Relaxed structures from a DFT study of S on As's site in AlAs (F-43m)

They can include metastable forms and reference structures, such as a clean host or a free molecule. Learned potentials proposed many of the starting structures, and made any amorphous part.

A periodic cell (Al27As26S, charge +1), relaxed in r2SCAN with forces of up to 0.10 eV/Å left:
54
Lattice="-8.5181 0 8.5181 0 8.5181 8.5181 -8.5181 8.5181 0" pbc="T T T"
Al -0.014 2.845 2.836
Al -2.844 5.67 2.844
Al -5.677 8.508 2.839
As -7.112 7.099 4.241
As -9.929 9.917 4.241
As -4.263 4.243 4.25
Al -2.842 2.836 5.673
Al -5.669 5.67 5.67
Al -0.021 5.67 5.67
Al -8.514 8.516 5.684
Al -2.85 8.502 5.665
Al -5.686 11.356 5.686
As -7.12 4.247 7.095
As -9.945 7.099 7.087
As -4.266 7.095 7.092
As -12.793 9.918 7.104
As -7.098 9.933 7.096
As -9.938 12.762 7.096
Al -5.68 2.844 8.501
Al -8.523 5.692 8.509
Al -2.845 5.669 8.497
Al -11.35 8.516 8.518
Al -5.683 8.513 8.513
Al -0.021 8.5 8.494
Al -8.517 11.346 8.515
Al -2.86 11.352 8.509
Al -5.688 14.177 8.518
As -9.937 4.247 9.912
As -12.793 7.1 9.92
As -7.103 7.098 9.929
S -15.625 9.922 9.928
As -9.937 9.933 9.934
As -4.263 9.929 9.927
As -12.792 12.762 9.942
As -7.098 12.759 9.935
As -9.931 15.614 9.94
Al -5.685 5.688 11.349
Al -8.519 8.513 11.348
Al -2.852 8.513 11.345
Al -11.348 11.355 11.346
Al -8.515 14.176 11.344
Al -5.68 11.341 11.351
As -9.941 7.096 12.766
As -7.104 9.929 12.768
As -12.793 9.953 12.758
As -15.61 12.764 12.76
As -9.944 12.781 12.769
As -12.78 15.615 12.77
Al -5.688 8.512 14.181
Al -8.523 11.351 14.171
Al -11.362 14.199 14.188
As -9.939 9.947 15.61
As -12.78 12.782 15.607
As -15.612 15.614 15.619

A periodic cell (Al27As26S, charge -1), relaxed in r2SCAN:
54
Lattice="-8.5181 0 8.5181 0 8.5181 8.5181 -8.5181 8.5181 0" pbc="T T T"
Al -2.848 0.015 2.844
Al -5.685 2.859 2.83
As -7.098 7.124 4.228
As -9.918 9.951 4.24
As -4.261 4.281 4.255
Al -5.674 0.013 5.666
Al -8.513 2.849 5.681
Al -2.836 2.849 5.681
Al -11.348 5.679 5.684
Al -5.685 5.694 5.691
Al -0.029 5.712 5.695
Al -8.51 8.527 5.676
Al -2.704 8.401 5.81
As -7.091 4.243 7.121
As -9.931 7.111 7.101
As -4.315 7.098 7.129
As -12.794 9.947 7.114
As -7.096 9.958 7.093
As -9.939 12.769 7.089
Al -0.766 7.757 7.75
Al -11.351 2.848 8.519
Al -8.513 5.68 8.522
Al -2.811 5.715 8.484
Al -11.356 8.527 8.523
Al -5.703 8.524 8.52
Al -8.532 11.361 8.504
Al -14.198 11.351 8.592
As -9.912 4.24 9.945
As -12.806 7.127 9.935
As -7.088 7.097 9.943
As -9.94 9.956 9.94
As -4.269 9.953 9.935
As -7.11 12.796 9.922
S -15.515 10.02 10.032
As -12.767 12.778 9.953
As -9.985 15.61 9.998
Al -11.343 5.693 11.347
Al -8.511 8.522 11.331
Al -8.535 14.208 11.343
Al -14.181 8.594 11.373
Al -16.957 11.348 11.351
Al -11.367 11.346 11.391
Al -14.18 14.188 11.373
As -9.906 7.099 12.716
As -12.704 9.882 12.846
As -7.098 9.953 12.764
As -15.596 12.773 12.784
As -9.923 12.784 12.78
As -12.76 15.639 12.791
Al -14.158 11.344 14.184
As -9.913 10.04 15.636
As -12.77 12.784 15.628
As -15.557 15.606 15.564
Al -14.207 14.209 17.017

A periodic cell (Al27As26S, net moment 1 μB), relaxed in r2SCAN:
54
Lattice="-8.5181 0 8.5181 0 8.5181 8.5181 -8.5181 8.5181 0" pbc="T T T"
Al -0.031 2.816 2.839
Al -2.843 5.668 2.843
Al -5.672 8.508 2.836
As -7.107 7.101 4.242
As -9.937 9.931 4.245
As -4.26 4.252 4.257
Al -5.669 5.666 5.677
Al -0.017 5.669 5.666
Al -8.528 8.515 5.672
Al -2.847 8.497 5.668
Al -11.359 11.345 5.673
Al -5.687 11.359 5.68
As -7.108 4.24 7.105
As -9.946 7.099 7.084
As -4.267 7.097 7.096
As -12.786 9.931 7.096
As -7.104 9.93 7.091
As -9.941 12.771 7.089
Al -8.529 5.679 8.502
Al -2.844 5.669 8.5
Al -11.36 8.514 8.506
Al -5.682 8.514 8.514
Al -0.021 8.509 8.503
Al -14.177 11.333 8.502
Al -8.527 11.346 8.508
Al -2.853 11.357 8.51
Al -5.687 14.183 8.516
As -9.934 4.251 9.918
As -12.791 7.102 9.924
As -7.104 7.093 9.928
S -15.621 9.919 9.931
As -9.944 9.933 9.928
As -4.26 9.932 9.931
As -12.792 12.767 9.936
As -7.1 12.759 9.933
As -9.931 15.619 9.935
Al -8.522 8.516 11.345
Al -11.356 11.357 11.345
Al -8.519 14.183 11.345
Al -5.68 5.678 11.353
Al -2.844 8.513 11.353
Al -5.673 11.344 11.357
As -9.938 7.098 12.763
As -7.102 9.93 12.77
As -12.79 9.952 12.766
As -15.621 12.759 12.753
As -9.942 12.782 12.763
As -12.779 15.615 12.773
Al -5.677 8.514 14.188
Al -8.523 11.359 14.177
Al -11.362 14.193 14.188
As -9.939 9.952 15.607
As -12.785 12.783 15.61
As -15.617 15.621 15.62

A periodic cell (Al27As26S, charge -1), relaxed in r2SCAN with forces of up to 0.15 eV/Å left:
54
Lattice="-8.5181 0 8.5181 0 8.5181 8.5181 -8.5181 8.5181 0" pbc="T T T"
Al -2.817 2.833 0.029
Al -5.671 2.83 2.848
Al -5.685 8.509 2.955
Al -8.528 11.345 3.006
As -4.239 4.262 4.258
As -7.116 7.054 4.256
As -9.951 9.884 4.286
Al -5.666 5.681 5.678
Al -8.504 8.483 5.693
Al -2.807 8.514 5.719
Al -5.648 11.345 5.714
Al -11.319 11.352 5.667
Al -8.498 14.197 5.713
As -7.14 4.304 7.036
As -12.698 9.881 7
As -9.941 7.06 7.101
As -4.24 7.084 7.098
As -7.078 9.912 7.102
As -9.92 12.767 7.101
Al -7.953 0.516 8.21
Al -6.061 2.401 8.165
Al -14.179 5.669 8.52
Al -8.505 5.667 8.522
Al -11.342 8.512 8.493
Al -5.653 8.497 8.525
Al -8.499 11.341 8.511
Al -11.366 14.153 8.563
As -12.944 12.593 9.749
As -9.831 15.708 9.772
As -12.8 7.143 9.947
As -7.089 7.086 9.944
As -9.926 9.921 9.927
As -7.083 12.769 9.933
As -9.892 4.233 9.984
As -4.243 9.929 9.952
S -15.677 9.916 10.349
Al -11.429 11.369 11.26
Al -14.165 14.092 11.272
Al -8.571 14.238 11.263
Al -11.286 16.959 11.279
Al -11.345 5.695 11.369
Al -8.497 8.52 11.367
As -9.975 12.783 12.672
As -12.748 15.551 12.673
As -9.914 7.103 12.799
As -12.742 9.944 12.8
As -7.084 9.937 12.791
As -15.579 12.785 12.822
Al -8.556 11.403 14.141
Al -14.133 16.979 14.134
Al -11.348 14.176 14.151
As -9.931 9.992 15.609
As -12.738 12.779 15.639
As -15.541 15.592 15.585

A periodic cell (Al64As63S, charge +1), relaxed in r2SCAN:
128
Lattice="-11.3574 0 11.3574 0 11.3574 11.3574 -11.3574 11.3574 0" pbc="T T T"
Al -5.682 5.677 0.003
Al -5.684 2.841 2.842
Al -0.01 2.849 2.848
Al -8.515 5.673 2.843
Al -2.837 5.675 2.846
Al -5.682 8.52 2.846
Al -8.509 11.349 2.85
As -9.951 9.954 4.243
As -12.76 12.764 4.242
As -4.258 4.258 4.259
As -7.099 7.1 4.259
Al -5.68 0.001 5.678
Al -8.516 2.841 5.674
Al -2.836 2.844 5.675
Al -5.678 5.678 5.681
Al -0.007 5.675 5.676
Al -14.197 8.519 5.679
Al -8.511 8.52 5.676
Al -2.842 8.514 5.681
Al -11.354 11.359 5.694
Al -5.682 11.35 5.676
Al -8.52 14.195 5.695
As -7.1 4.258 7.1
As -9.939 7.099 7.098
As -4.259 7.096 7.099
As -12.777 9.939 7.099
As -7.098 9.938 7.098
As -15.617 12.777 7.099
As -9.938 12.779 7.107
As -12.777 15.615 7.097
Al -5.683 2.844 8.523
Al -14.198 5.68 8.518
Al -8.512 5.675 8.521
Al -2.841 5.677 8.518
Al -17.037 8.519 8.519
Al -11.355 8.521 8.52
Al -5.678 8.514 8.517
Al -0.008 8.52 8.522
Al -2.837 11.349 8.521
Al -14.195 11.36 8.521
Al -8.515 11.354 8.522
Al -11.36 14.199 8.524
Al -5.681 14.194 8.52
Al -8.522 17.034 8.521
As -12.778 7.101 9.937
As -7.1 7.097 9.939
As -15.617 9.939 9.938
As -9.938 9.94 9.938
As -4.259 9.938 9.937
As -12.777 12.778 9.94
As -7.099 12.778 9.938
As -15.619 15.615 9.939
As -9.937 15.616 9.94
As -12.777 18.456 9.939
As -9.953 4.244 9.953
As -18.474 12.765 9.956
Al -8.512 2.849 11.349
Al -0.012 11.348 11.346
Al -11.356 5.694 11.359
Al -5.683 5.674 11.352
Al -14.196 8.521 11.361
Al -8.516 8.522 11.355
Al -2.837 8.52 11.35
Al -17.022 11.359 11.361
Al -11.356 11.358 11.359
Al -5.684 11.354 11.354
Al -14.192 14.199 11.356
Al -8.519 14.194 11.359
Al -2.856 14.195 11.359
Al -11.36 17.03 11.356
Al -8.521 19.859 11.36
As -12.763 4.244 12.763
As -15.618 7.099 12.777
As -9.939 7.108 12.777
As -12.777 9.94 12.778
As -7.099 9.939 12.777
As -18.473 9.954 12.765
S -21.296 12.772 12.778
As -15.609 12.779 12.778
As -9.938 12.777 12.778
As -4.268 12.777 12.777
As -18.473 15.601 12.791
As -12.776 15.616 12.779
As -7.1 15.616 12.777
As -9.938 18.447 12.778
As -15.617 18.457 12.777
As -12.761 21.311 12.79
Al -8.521 5.694 14.195
Al -11.361 8.523 14.2
Al -5.68 8.52 14.194
Al -14.194 11.354 14.2
Al -8.519 11.357 14.196
Al -2.854 11.359 14.194
Al -17.021 14.195 14.196
Al -11.356 14.194 14.197
Al -14.195 17.034 14.194
Al -11.355 19.859 14.195
As -12.777 7.097 15.616
As -15.619 9.938 15.617
As -9.938 9.94 15.616
As -18.472 12.792 15.602
As -12.778 12.778 15.616
As -7.099 12.777 15.616
As -21.282 15.601 15.601
As -15.617 15.619 15.618
As -9.938 15.616 15.616
As -18.456 18.458 15.617
As -12.778 18.456 15.617
As -15.616 21.296 15.616
Al -8.521 8.52 17.035
Al -11.361 11.354 17.032
Al -14.196 14.194 17.034
Al -17.036 17.038 17.037
Al -11.355 17.034 17.034
As -9.939 12.777 18.448
As -12.778 9.938 18.456
As -15.617 12.778 18.456
As -18.455 15.619 18.457
As -12.779 15.619 18.455
As -21.296 18.457 18.457
As -15.617 18.459 18.456
As -18.457 21.296 18.457
Al -8.522 11.359 19.862
Al -11.357 14.195 19.859
As -12.764 12.792 21.309
As -15.618 15.619 21.294
As -18.456 18.457 21.295
As -21.284 21.311 21.312

A periodic cell (Al64As63S, net moment 1 μB), relaxed in r2SCAN:
128
Lattice="-11.3574 0 11.3574 0 11.3574 11.3574 -11.3574 11.3574 0" pbc="T T T"
Al -5.684 2.843 2.843
Al -8.515 5.676 2.842
Al -2.832 5.672 2.846
Al -5.687 8.525 2.847
Al -8.506 11.348 2.847
Al -0.022 2.849 2.854
As -9.947 9.956 4.243
As -12.768 12.768 4.249
As -4.258 4.261 4.258
As -7.099 7.101 4.258
Al -8.514 2.844 5.674
Al -2.832 2.846 5.673
Al -5.681 5.677 5.68
Al -0.008 5.671 5.671
Al -14.194 8.522 5.675
Al -8.509 8.525 5.672
Al -11.361 11.354 5.687
Al -5.687 11.351 5.673
Al -8.519 14.2 5.686
As -7.101 4.26 7.1
As -9.939 7.102 7.097
As -4.259 7.1 7.099
As -12.778 9.939 7.099
As -7.099 9.942 7.098
As -15.617 12.779 7.098
As -9.94 12.779 7.101
As -12.776 15.618 7.096
Al -5.687 2.846 8.524
Al -14.196 5.678 8.518
Al -8.51 5.671 8.525
Al -17.041 8.522 8.521
Al -11.358 8.521 8.522
Al -5.682 8.517 8.52
Al -0.01 8.526 8.526
Al -14.194 11.358 8.52
Al -8.516 11.355 8.521
Al -2.833 11.35 8.524
Al -11.362 14.201 8.523
Al -5.685 14.197 8.521
Al -14.195 17.034 8.518
Al -8.52 17.034 8.519
As -12.78 7.101 9.936
As -7.101 7.098 9.94
As -15.616 9.939 9.937
As -9.938 9.942 9.938
As -4.259 9.941 9.937
As -18.466 12.768 9.947
As -12.777 12.779 9.938
As -7.1 12.777 9.939
As -15.619 15.619 9.939
As -9.937 15.618 9.94
As -12.777 18.459 9.939
As -9.945 4.246 9.953
Al -8.497 2.849 11.343
Al -2.832 8.526 11.35
Al -0.015 11.346 11.348
Al -11.361 5.686 11.354
Al -5.687 5.671 11.351
Al -14.193 8.521 11.359
Al -8.516 8.522 11.355
Al -17.029 11.355 11.356
Al -11.36 11.356 11.357
Al -5.683 11.354 11.355
Al -14.192 14.201 11.353
Al -8.516 14.198 11.357
Al -2.847 14.2 11.357
Al -11.362 17.032 11.354
Al -5.683 17.034 11.359
Al -8.516 19.867 11.355
As -12.765 4.249 12.767
As -15.619 7.101 12.778
As -9.938 7.1 12.777
As -12.776 9.941 12.778
As -7.1 9.941 12.775
As -18.472 9.954 12.766
S -21.296 12.773 12.777
As -15.614 12.78 12.776
As -9.938 12.779 12.777
As -4.262 12.779 12.778
As -18.47 15.606 12.786
As -12.777 15.619 12.777
As -7.1 15.618 12.778
As -15.616 18.459 12.776
As -9.939 18.455 12.777
As -12.762 21.311 12.787
Al -8.516 5.686 14.2
Al -11.36 8.522 14.199
Al -5.684 8.521 14.195
Al -14.194 11.354 14.199
Al -8.516 11.356 14.198
Al -2.846 11.355 14.198
Al -17.029 14.2 14.197
Al -11.36 14.198 14.197
Al -14.194 17.034 14.195
Al -11.36 19.867 14.199
As -12.775 7.098 15.614
As -15.618 9.941 15.617
As -9.938 9.942 15.615
As -18.472 12.791 15.602
As -12.777 12.777 15.614
As -7.1 12.779 15.616
As -21.289 15.603 15.6
As -15.616 15.619 15.617
As -9.939 15.618 15.614
As -18.455 18.459 15.617
As -12.777 18.457 15.617
As -15.618 21.297 15.616
Al -14.194 8.517 17.035
Al -8.518 8.521 17.032
Al -11.361 11.355 17.032
Al -5.683 11.358 17.034
Al -14.193 14.197 17.033
Al -17.039 17.035 17.034
Al -11.357 17.033 17.034
As -12.778 9.942 18.456
As -15.617 12.781 18.455
As -9.937 12.778 18.453
As -18.456 15.619 18.454
As -12.778 15.619 18.456
As -21.296 18.46 18.456
As -15.618 18.461 18.455
As -18.456 21.297 18.455
Al -8.516 11.354 19.868
Al -11.357 14.199 19.868
As -12.763 12.791 21.309
As -15.618 15.619 21.294
As -18.457 18.457 21.294
As -21.288 21.313 21.312

A periodic cell (Al64As63S, charge -1), relaxed in r2SCAN:
128
Lattice="-11.3574 0 11.3574 0 11.3574 11.3574 -11.3574 11.3574 0" pbc="T T T"
Al -2.843 2.842 0.004
Al -2.823 5.658 2.843
Al -5.694 8.528 2.837
As -9.938 9.964 4.225
As -12.747 12.776 4.229
As -4.262 4.252 4.255
As -7.104 7.095 4.253
Al -2.825 2.834 5.66
Al -5.677 5.677 5.68
Al -8.52 8.529 5.663
Al -11.358 11.353 5.674
Al -5.653 11.358 5.704
Al -8.499 14.194 5.693
As -7.102 4.253 7.095
As -9.934 7.091 7.095
As -4.258 7.094 7.099
As -12.776 9.934 7.098
As -7.102 9.933 7.09
As -15.622 12.777 7.092
As -9.935 12.771 7.097
As -12.776 15.605 7.087
Al -11.353 2.842 8.514
Al -5.696 2.834 8.531
Al -8.514 5.658 8.534
Al -11.354 8.51 8.517
Al -5.697 8.507 8.52
Al -8.514 11.35 8.519
Al -14.201 11.357 8.513
Al -11.356 14.193 8.515
Al -14.198 17.01 8.516
Al -0.047 8.557 8.558
Al -2.725 11.245 8.63
As -12.774 7.091 9.94
As -7.102 7.081 9.942
As -15.617 9.934 9.938
As -9.936 9.93 9.939
As -12.778 12.772 9.936
As -7.1 12.778 9.934
As -15.628 15.605 9.938
As -9.932 15.611 9.931
As -12.784 18.413 9.929
As -9.929 4.228 9.966
As -4.318 9.922 9.95
As -18.486 12.776 9.966
Al -0.744 10.616 10.613
Al -2.795 8.559 11.309
Al -11.37 17.014 11.344
Al -8.523 19.869 11.349
Al -11.354 5.665 11.36
Al -14.198 8.51 11.36
Al -8.513 8.509 11.362
Al -5.704 11.343 11.357
Al -17.041 11.354 11.357
Al -11.356 11.351 11.358
Al -19.89 14.175 11.431
Al -14.199 14.193 11.358
Al -8.518 14.192 11.351
Al -17.034 17.028 11.37
Al -5.682 17.029 11.351
As -12.749 4.228 12.785
As -15.619 7.091 12.781
As -9.933 7.086 12.782
As -12.775 9.93 12.778
As -7.101 9.925 12.79
As -18.489 9.964 12.775
As -15.617 12.771 12.779
As -9.937 12.772 12.778
As -4.266 12.769 12.772
As -18.451 15.607 12.795
As -12.783 15.611 12.782
As -7.102 15.614 12.775
As -9.949 18.449 12.765
As -15.604 18.46 12.75
As -12.807 21.279 12.848
S -21.208 12.852 12.864
Al -11.353 8.509 14.201
Al -14.195 11.35 14.201
Al -8.514 11.346 14.2
Al -19.885 11.425 14.187
Al -2.849 11.354 14.203
Al -22.641 14.175 14.181
Al -17.021 14.194 14.215
Al -11.363 14.192 14.196
Al -5.681 14.19 14.19
Al -19.86 17.036 14.211
Al -14.211 17.039 14.19
Al -8.527 17.035 14.188
Al -17.023 19.853 14.19
Al -11.365 19.868 14.191
As -12.771 7.081 15.612
As -15.624 9.933 15.612
As -9.925 9.925 15.613
As -18.439 12.774 15.633
As -12.78 12.778 15.615
As -7.101 12.778 15.614
As -21.276 15.606 15.62
As -15.599 15.606 15.634
As -9.94 15.614 15.612
As -12.776 18.449 15.616
As -18.443 18.453 15.627
As -15.623 21.294 15.618
Al -14.194 8.507 17.017
Al -11.356 11.343 17.01
Al -5.685 11.348 17.029
Al -8.524 14.19 17.033
Al -22.702 17.027 17.038
Al -17.029 17.024 17.043
Al -11.364 17.029 17.032
Al -19.881 19.853 17.048
Al -14.197 19.873 17.028
Al -14.208 14.16 17.069
As -12.764 9.921 18.395
As -9.942 12.77 18.448
As -18.453 21.294 18.449
As -15.563 12.706 18.51
As -18.438 15.606 18.472
As -12.774 15.612 18.451
As -21.32 18.459 18.467
As -15.61 18.455 18.461
Al -8.512 11.354 19.865
Al -17.003 14.16 19.864
Al -19.88 17.038 19.861
Al -14.193 17.022 19.878
Al -17.043 19.872 19.875
As -12.771 12.87 21.3
As -15.62 15.612 21.298
As -18.456 18.448 21.296
As -21.226 21.278 21.263

A periodic cell (Al27As26S, charge +1), relaxed in HSE06:
54
Lattice="-8.5181 0 8.5181 0 8.5181 8.5181 -8.5181 8.5181 0" pbc="T T T"
Al -0.014 2.845 2.836
Al -2.844 5.67 2.844
Al -5.677 8.508 2.839
As -7.112 7.099 4.241
As -9.929 9.917 4.241
As -4.263 4.243 4.25
Al -2.842 2.836 5.673
Al -5.669 5.67 5.67
Al -0.021 5.67 5.67
Al -8.514 8.516 5.684
Al -2.85 8.502 5.665
Al -5.686 11.356 5.686
As -7.12 4.247 7.095
As -9.945 7.099 7.087
As -4.266 7.095 7.092
As -12.793 9.918 7.104
As -7.098 9.933 7.096
As -9.938 12.762 7.096
Al -5.68 2.844 8.501
Al -8.523 5.692 8.509
Al -2.845 5.669 8.497
Al -11.35 8.516 8.518
Al -5.683 8.513 8.513
Al -0.021 8.5 8.494
Al -8.517 11.346 8.515
Al -2.86 11.352 8.509
Al -5.688 14.177 8.518
As -9.937 4.247 9.912
As -12.793 7.1 9.92
As -7.103 7.098 9.929
S -15.625 9.922 9.928
As -9.937 9.933 9.934
As -4.263 9.929 9.927
As -12.792 12.762 9.942
As -7.098 12.759 9.935
As -9.931 15.614 9.94
Al -5.685 5.688 11.349
Al -8.519 8.513 11.348
Al -2.852 8.513 11.345
Al -11.348 11.355 11.346
Al -8.515 14.176 11.344
Al -5.68 11.341 11.351
As -9.941 7.096 12.766
As -7.104 9.929 12.768
As -12.793 9.953 12.758
As -15.61 12.764 12.76
As -9.944 12.781 12.769
As -12.78 15.615 12.77
Al -5.688 8.512 14.181
Al -8.523 11.351 14.171
Al -11.362 14.199 14.188
As -9.939 9.947 15.61
As -12.78 12.782 15.607
As -15.612 15.614 15.619

A periodic cell (Al27As26S, net moment 1 μB), relaxed in HSE06:
54
Lattice="-8.5181 0 8.5181 0 8.5181 8.5181 -8.5181 8.5181 0" pbc="T T T"
Al -0.031 2.816 2.839
Al -2.843 5.668 2.843
Al -5.672 8.508 2.836
As -7.107 7.101 4.242
As -9.937 9.931 4.245
As -4.26 4.252 4.257
Al -5.669 5.666 5.677
Al -0.017 5.669 5.666
Al -8.528 8.515 5.672
Al -2.847 8.497 5.668
Al -11.359 11.345 5.673
Al -5.687 11.359 5.68
As -7.108 4.24 7.105
As -9.946 7.099 7.084
As -4.267 7.097 7.096
As -12.786 9.931 7.096
As -7.104 9.93 7.091
As -9.941 12.771 7.089
Al -8.529 5.679 8.502
Al -2.844 5.669 8.5
Al -11.36 8.514 8.506
Al -5.682 8.514 8.514
Al -0.021 8.509 8.503
Al -14.177 11.333 8.502
Al -8.527 11.346 8.508
Al -2.853 11.357 8.51
Al -5.687 14.183 8.516
As -9.934 4.251 9.918
As -12.791 7.102 9.924
As -7.104 7.093 9.928
S -15.621 9.919 9.931
As -9.944 9.933 9.928
As -4.26 9.932 9.931
As -12.792 12.767 9.936
As -7.1 12.759 9.933
As -9.931 15.619 9.935
Al -8.522 8.516 11.345
Al -11.356 11.357 11.345
Al -8.519 14.183 11.345
Al -5.68 5.678 11.353
Al -2.844 8.513 11.353
Al -5.673 11.344 11.357
As -9.938 7.098 12.763
As -7.102 9.93 12.77
As -12.79 9.952 12.766
As -15.621 12.759 12.753
As -9.942 12.782 12.763
As -12.779 15.615 12.773
Al -5.677 8.514 14.188
Al -8.523 11.359 14.177
Al -11.362 14.193 14.188
As -9.939 9.952 15.607
As -12.785 12.783 15.61
As -15.617 15.621 15.62

A periodic cell (Al27As26S, charge -1), relaxed in HSE06:
54
Lattice="-8.5181 0 8.5181 0 8.5181 8.5181 -8.5181 8.5181 0" pbc="T T T"
Al -2.849 0.015 2.849
Al -5.682 2.854 2.833
As -7.093 7.133 4.222
As -9.908 9.956 4.229
As -4.257 4.276 4.258
Al -5.666 0.014 5.666
Al -8.512 2.852 5.678
Al -11.348 5.677 5.684
Al -5.686 5.694 5.688
Al -0.028 5.714 5.701
Al -8.512 8.528 5.673
Al -11.353 11.355 5.681
Al -2.7 8.406 5.812
As -7.085 4.24 7.12
As -9.931 7.11 7.102
As -4.311 7.1 7.128
As -12.804 9.955 7.124
As -7.094 9.959 7.088
As -9.943 12.768 7.088
Al -0.761 7.76 7.755
Al -11.354 2.852 8.521
Al -8.513 5.674 8.521
Al -2.809 5.717 8.486
Al -11.359 8.528 8.521
Al -5.705 8.522 8.519
Al -8.532 11.357 8.501
Al -14.21 11.347 8.611
As -9.912 4.237 9.95
As -12.811 7.133 9.94
As -7.09 7.093 9.943
As -4.268 9.949 9.934
As -9.946 9.958 9.939
As -7.109 12.789 9.923
S -15.538 9.997 10.011
As -12.765 12.778 9.95
As -9.985 15.612 10.003
Al -11.346 5.694 11.346
Al -8.513 8.523 11.327
Al -16.939 11.346 11.34
Al -8.53 14.208 11.344
Al -14.184 8.614 11.368
Al -11.373 11.347 11.393
Al -14.179 14.182 11.371
As -9.904 7.1 12.719
As -7.098 9.949 12.765
As -15.598 12.777 12.785
As -9.923 12.786 12.776
As -12.761 15.634 12.79
As -12.702 9.88 12.85
Al -14.157 11.347 14.179
As -9.911 10.045 15.639
As -12.773 12.787 15.629
As -15.552 15.61 15.564
Al -14.207 14.209 17.021

A periodic cell (Al27As26S, charge +1), relaxed in DD-RSH-CAM:
54
Lattice="-8.5181 0 8.5181 0 8.5181 8.5181 -8.5181 8.5181 0" pbc="T T T"
Al -0.014 2.845 2.836
Al -2.844 5.67 2.844
Al -5.677 8.508 2.839
As -7.112 7.099 4.241
As -9.929 9.917 4.241
As -4.263 4.243 4.25
Al -2.842 2.836 5.673
Al -5.669 5.67 5.67
Al -0.021 5.67 5.67
Al -8.514 8.516 5.684
Al -2.85 8.502 5.665
Al -5.686 11.356 5.686
As -7.12 4.247 7.095
As -9.945 7.099 7.087
As -4.266 7.095 7.092
As -12.793 9.918 7.104
As -7.098 9.933 7.096
As -9.938 12.762 7.096
Al -5.68 2.844 8.501
Al -8.523 5.692 8.509
Al -2.845 5.669 8.497
Al -11.35 8.516 8.518
Al -5.683 8.513 8.513
Al -0.021 8.5 8.494
Al -8.517 11.346 8.515
Al -2.86 11.352 8.509
Al -5.688 14.177 8.518
As -9.937 4.247 9.912
As -12.793 7.1 9.92
As -7.103 7.098 9.929
S -15.625 9.922 9.928
As -9.937 9.933 9.934
As -4.263 9.929 9.927
As -12.792 12.762 9.942
As -7.098 12.759 9.935
As -9.931 15.614 9.94
Al -5.685 5.688 11.349
Al -8.519 8.513 11.348
Al -2.852 8.513 11.345
Al -11.348 11.355 11.346
Al -8.515 14.176 11.344
Al -5.68 11.341 11.351
As -9.941 7.096 12.766
As -7.104 9.929 12.768
As -12.793 9.953 12.758
As -15.61 12.764 12.76
As -9.944 12.781 12.769
As -12.78 15.615 12.77
Al -5.688 8.512 14.181
Al -8.523 11.351 14.171
Al -11.362 14.199 14.188
As -9.939 9.947 15.61
As -12.78 12.782 15.607
As -15.612 15.614 15.619

A periodic cell (Al27As26S, net moment 1 μB), relaxed in DD-RSH-CAM:
54
Lattice="-8.5181 0 8.5181 0 8.5181 8.5181 -8.5181 8.5181 0" pbc="T T T"
Al -0.031 2.816 2.839
Al -2.843 5.668 2.843
Al -5.672 8.508 2.836
As -7.107 7.101 4.242
As -9.937 9.931 4.245
As -4.26 4.252 4.257
Al -5.669 5.666 5.677
Al -0.017 5.669 5.666
Al -8.528 8.515 5.672
Al -2.847 8.497 5.668
Al -11.359 11.345 5.673
Al -5.687 11.359 5.68
As -7.108 4.24 7.105
As -9.946 7.099 7.084
As -4.267 7.097 7.096
As -12.786 9.931 7.096
As -7.104 9.93 7.091
As -9.941 12.771 7.089
Al -8.529 5.679 8.502
Al -2.844 5.669 8.5
Al -11.36 8.514 8.506
Al -5.682 8.514 8.514
Al -0.021 8.509 8.503
Al -14.177 11.333 8.502
Al -8.527 11.346 8.508
Al -2.853 11.357 8.51
Al -5.687 14.183 8.516
As -9.934 4.251 9.918
As -12.791 7.102 9.924
As -7.104 7.093 9.928
S -15.621 9.919 9.931
As -9.944 9.933 9.928
As -4.26 9.932 9.931
As -12.792 12.767 9.936
As -7.1 12.759 9.933
As -9.931 15.619 9.935
Al -8.522 8.516 11.345
Al -11.356 11.357 11.345
Al -8.519 14.183 11.345
Al -5.68 5.678 11.353
Al -2.844 8.513 11.353
Al -5.673 11.344 11.357
As -9.938 7.098 12.763
As -7.102 9.93 12.77
As -12.79 9.952 12.766
As -15.621 12.759 12.753
As -9.942 12.782 12.763
As -12.779 15.615 12.773
Al -5.677 8.514 14.188
Al -8.523 11.359 14.177
Al -11.362 14.193 14.188
As -9.939 9.952 15.607
As -12.785 12.783 15.61
As -15.617 15.621 15.62

A periodic cell (Al27As26S, charge -1), relaxed in DD-RSH-CAM:
54
Lattice="-8.5181 0 8.5181 0 8.5181 8.5181 -8.5181 8.5181 0" pbc="T T T"
Al -5.682 2.854 2.833
Al -2.849 0.017 2.85
As -7.092 7.134 4.222
As -9.907 9.958 4.229
As -4.256 4.277 4.259
Al -5.665 0.015 5.666
Al -8.511 2.852 5.678
Al -11.348 5.677 5.684
Al -5.683 5.695 5.689
Al -0.022 5.709 5.697
Al -8.512 8.528 5.673
Al -11.351 11.357 5.682
Al -2.707 8.415 5.806
As -7.083 4.24 7.121
As -9.931 7.11 7.101
As -4.305 7.101 7.129
As -12.804 9.957 7.125
As -7.094 9.959 7.088
As -9.942 12.775 7.09
Al -0.76 7.759 7.756
Al -11.354 2.851 8.522
Al -8.513 5.673 8.521
Al -2.813 5.711 8.493
Al -11.36 8.527 8.521
Al -5.705 8.522 8.519
Al -8.533 11.358 8.501
Al -14.216 11.341 8.614
As -12.811 7.134 9.941
As -7.09 7.093 9.942
As -4.269 9.949 9.934
As -9.946 9.959 9.939
As -7.109 12.789 9.923
As -9.911 4.237 9.951
S -15.545 9.99 10.005
As -12.771 12.774 9.952
As -9.985 15.612 10.003
Al -11.345 5.695 11.349
Al -8.513 8.523 11.328
Al -16.935 11.34 11.335
Al -8.528 14.208 11.344
Al -14.19 8.617 11.362
Al -11.372 11.348 11.393
Al -14.178 14.184 11.372
As -9.903 7.102 12.725
As -12.706 9.883 12.846
As -7.098 9.949 12.765
As -15.596 12.773 12.78
As -9.922 12.787 12.776
As -12.76 15.635 12.791
Al -14.157 11.348 14.181
As -9.911 10.043 15.639
As -12.772 12.788 15.63
As -15.552 15.609 15.563
Al -14.206 14.209 17.022
